Relaxed structures: CaSc2Zn9

Films of CaSc2Zn9 with (100) faces were cut to different thicknesses. Each has the bulk's composition, and bare surfaces. Indices refer to the conventional cell of the ordered crystal (C2/m). The in-plane lattice was held at the bulk's, and all atoms relaxed.

CaSc2Zn9 (C2/m), relaxed in r2SCAN+D3(BJ):
{"group": "C2/m", "cell": {"a": 9.054, "b": 5.227, "c": 8.833, "beta": 110.1}, "sites": [["Ca", "2a", 0, 0, 0], ["Sc", "4i", 0.1453, 0, 0.4356], ["Zn", "2d", 0, 0.5, 0.5], ["Zn", "4i", 0.0885, 0.5, 0.2549], ["Zn", "4i", 0.1647, 0.5, 0.9952], ["Zn", "8j", 0.1669, 0.2449, 0.7453]]}

The (100) surface of CaSc2Zn9 (C2/m), 4.3 Å film, relaxed in r2SCAN:
12
Lattice="5.2702 0 0 0 8.8948 0 0 0 15.8408" pbc="T T F"
Zn 0 7.848 6.436
Zn 1.366 1.124 6.683
Zn 3.905 1.124 6.683
Sc 2.635 3.896 6.792
Zn 0 5.44 7.013
Zn 0 2.878 7.92
Ca 2.635 7.325 7.92
Zn 0 0.315 8.827
Sc 2.635 1.859 9.049
Zn 1.366 4.631 9.158
Zn 3.905 4.631 9.158
Zn 0 6.802 9.404

The (100) surface of CaSc2Zn9 (C2/m), 4.3 Å film, relaxed in PBEsol:
12
Lattice="5.2357 0 0 0 8.8393 0 0 0 15.8408" pbc="T T F"
Zn 0 7.797 6.454
Zn 1.362 1.113 6.685
Zn 3.873 1.113 6.685
Sc 2.618 3.854 6.796
Zn 0 5.388 7.005
Zn 0 2.86 7.92
Ca 2.618 7.279 7.92
Zn 0 0.331 8.835
Sc 2.618 1.865 9.044
Zn 1.362 4.606 9.156
Zn 3.873 4.606 9.156
Zn 0 6.761 9.387

The (100) surface of CaSc2Zn9 (C2/m), 4.3 Å film, relaxed in r2SCAN+D3(BJ):
12
Lattice="5.2268 0 0 0 8.8333 0 0 0 15.8408" pbc="T T F"
Zn 0 7.783 6.371
Zn 1.351 1.119 6.664
Zn 3.876 1.119 6.664
Sc 2.613 3.883 6.788
Zn 0 5.409 7.027
Zn 0 2.858 7.92
Ca 2.613 7.274 7.92
Zn 0 0.306 8.814
Sc 2.613 1.832 9.053
Zn 1.351 4.597 9.177
Zn 3.876 4.597 9.177
Zn 0 6.765 9.47

The (100) surface of CaSc2Zn9 (C2/m), 8.5 Å film, relaxed in r2SCAN:
24
Lattice="5.2702 0 0 0 8.8948 0 0 0 20.0965" pbc="T T F"
Zn 0 7.852 6.481
Zn 1.355 1.14 6.602
Zn 3.915 1.14 6.602
Sc 2.635 3.859 6.767
Zn 0 5.434 7.085
Zn 0 2.922 7.819
Ca 2.635 7.296 7.827
Zn 0 0.396 8.77
Sc 2.635 1.793 9.14
Zn 1.332 4.553 9.258
Zn 3.938 4.553 9.258
Zn 0 6.779 9.376
Zn 2.635 6.302 10.72
Zn 1.303 8.527 10.838
Zn 3.967 8.527 10.838
Sc 0 2.393 10.957
Zn 2.635 3.789 11.326
Zn 2.635 1.264 12.278
Ca 0 5.785 12.27
Zn 2.635 7.646 13.012
Sc 0 0.326 13.33
Zn 1.28 3.045 13.494
Zn 3.991 3.045 13.494
Zn 2.635 5.229 13.616

The (100) surface of CaSc2Zn9 (C2/m), 8.5 Å film, relaxed in PBEsol:
24
Lattice="5.2357 0 0 0 8.8393 0 0 0 20.0965" pbc="T T F"
Zn 0 7.796 6.492
Zn 1.351 1.135 6.618
Zn 3.885 1.135 6.618
Sc 2.618 3.826 6.8
Zn 0 5.387 7.095
Zn 0 2.901 7.837
Ca 2.618 7.249 7.841
Zn 0 0.403 8.772
Sc 2.618 1.773 9.151
Zn 1.325 4.519 9.268
Zn 3.911 4.519 9.268
Zn 0 6.733 9.379
Zn 2.618 6.266 10.718
Zn 1.293 8.479 10.828
Zn 3.943 8.479 10.828
Sc 0 2.387 10.946
Zn 2.618 3.756 11.324
Zn 2.618 1.258 12.26
Ca 0 5.75 12.256
Zn 2.618 7.611 13.002
Sc 0 0.333 13.297
Zn 1.267 3.024 13.478
Zn 3.969 3.024 13.478
Zn 2.618 5.203 13.605

The (100) surface of CaSc2Zn9 (C2/m), 8.5 Å film, relaxed in r2SCAN+D3(BJ):
24
Lattice="5.2268 0 0 0 8.8333 0 0 0 20.0965" pbc="T T F"
Zn 0 7.787 6.465
Zn 1.345 1.129 6.6
Zn 3.882 1.129 6.6
Sc 2.613 3.844 6.765
Zn 0 5.392 7.095
Zn 0 2.894 7.835
Ca 2.613 7.248 7.836
Zn 0 0.39 8.765
Sc 2.613 1.782 9.139
Zn 1.322 4.519 9.265
Zn 3.905 4.519 9.265
Zn 0 6.729 9.386
Zn 2.613 6.261 10.711
Zn 1.292 8.471 10.832
Zn 3.935 8.471 10.832
Sc 0 2.374 10.957
Zn 2.613 3.766 11.332
Zn 2.613 1.263 12.261
Ca 0 5.742 12.26
Zn 2.613 7.598 13.001
Sc 0 0.313 13.331
Zn 1.268 3.027 13.497
Zn 3.958 3.027 13.497
Zn 2.613 5.203 13.632

The (100) surface of CaSc2Zn9 (C2/m), 12.8 Å film, relaxed in r2SCAN:
36
Lattice="5.2702 0 0 0 8.8948 0 0 0 24.3522" pbc="T T F"
Zn 0 7.846 6.504
Zn 1.364 1.151 6.587
Zn 3.906 1.151 6.587
Sc 2.635 3.87 6.746
Zn 0 5.425 7.095
Zn 0 2.934 7.816
Ca 2.635 7.282 7.869
Zn 0 0.417 8.727
Sc 2.635 1.806 9.111
Zn 1.342 4.568 9.274
Zn 3.928 4.568 9.274
Zn 0 6.782 9.365
Zn 2.635 6.312 10.798
Zn 1.301 8.544 10.789
Zn 3.97 8.544 10.789
Sc 0 2.368 10.89
Zn 2.635 3.765 11.359
Zn 2.635 1.308 12.176
Ca 0 5.755 12.176
Zn 2.635 7.745 12.994
Sc 0 0.248 13.462
Zn 1.301 2.967 13.563
Zn 3.97 2.967 13.563
Zn 2.635 5.199 13.554
Zn 0 4.729 14.987
Zn 1.342 6.942 15.078
Zn 3.928 6.942 15.078
Sc 2.635 0.81 15.241
Zn 0 2.199 15.626
Ca 2.635 4.229 16.483
Zn 0 8.577 16.536
Zn 0 6.086 17.257
Sc 2.635 7.64 17.606
Zn 1.364 1.465 17.765
Zn 3.906 1.465 17.765
Zn 0 3.665 17.848

The (100) surface of CaSc2Zn9 (C2/m), 12.8 Å film, relaxed in PBEsol:
36
Lattice="5.2357 0 0 0 8.8393 0 0 0 24.3522" pbc="T T F"
Zn 0 7.793 6.54
Zn 1.356 1.15 6.612
Zn 3.88 1.15 6.612
Sc 2.618 3.836 6.793
Zn 0 5.378 7.119
Zn 0 2.913 7.849
Ca 2.618 7.238 7.898
Zn 0 0.423 8.747
Sc 2.618 1.785 9.131
Zn 1.335 4.533 9.296
Zn 3.9 4.533 9.296
Zn 0 6.737 9.381
Zn 2.618 6.271 10.805
Zn 1.292 8.495 10.796
Zn 3.944 8.495 10.796
Sc 0 2.363 10.898
Zn 2.618 3.735 11.367
Zn 2.618 1.3 12.176
Ca 0 5.719 12.176
Zn 2.618 7.704 12.985
Sc 0 0.236 13.454
Zn 2.618 5.168 13.548
Zn 1.292 2.944 13.556
Zn 3.944 2.944 13.556
Zn 0 4.702 14.972
Zn 1.335 6.906 15.056
Zn 3.9 6.906 15.056
Sc 2.618 0.814 15.221
Zn 0 2.177 15.605
Ca 2.618 4.2 16.455
Zn 0 8.526 16.504
Zn 0 6.06 17.233
Sc 2.618 7.602 17.56
Zn 1.356 1.45 17.74
Zn 3.88 1.45 17.74
Zn 0 3.645 17.812

The (100) surface of CaSc2Zn9 (C2/m), 12.8 Å film, relaxed in r2SCAN+D3(BJ):
36
Lattice="5.2268 0 0 0 8.8333 0 0 0 24.3522" pbc="T T F"
Zn 0 7.784 6.506
Zn 1.352 1.142 6.595
Zn 3.874 1.142 6.595
Sc 2.613 3.853 6.757
Zn 0 5.383 7.119
Zn 0 2.905 7.846
Ca 2.613 7.235 7.894
Zn 0 0.408 8.736
Sc 2.613 1.793 9.124
Zn 1.33 4.535 9.293
Zn 3.897 4.535 9.293
Zn 0 6.733 9.388
Zn 2.613 6.267 10.804
Zn 1.289 8.485 10.796
Zn 3.938 8.485 10.796
Sc 0 2.351 10.901
Zn 2.613 3.739 11.367
Zn 2.613 1.299 12.176
Ca 0 5.715 12.176
Zn 2.613 7.692 12.985
Sc 0 0.246 13.451
Zn 2.613 5.164 13.548
Zn 1.289 2.946 13.556
Zn 3.938 2.946 13.556
Zn 0 4.698 14.965
Zn 1.33 6.896 15.059
Zn 3.897 6.896 15.059
Sc 2.613 0.804 15.228
Zn 0 2.189 15.616
Ca 2.613 4.196 16.458
Zn 0 8.525 16.506
Zn 0 6.048 17.233
Sc 2.613 7.578 17.595
Zn 1.352 1.455 17.757
Zn 3.874 1.455 17.757
Zn 0 3.647 17.846
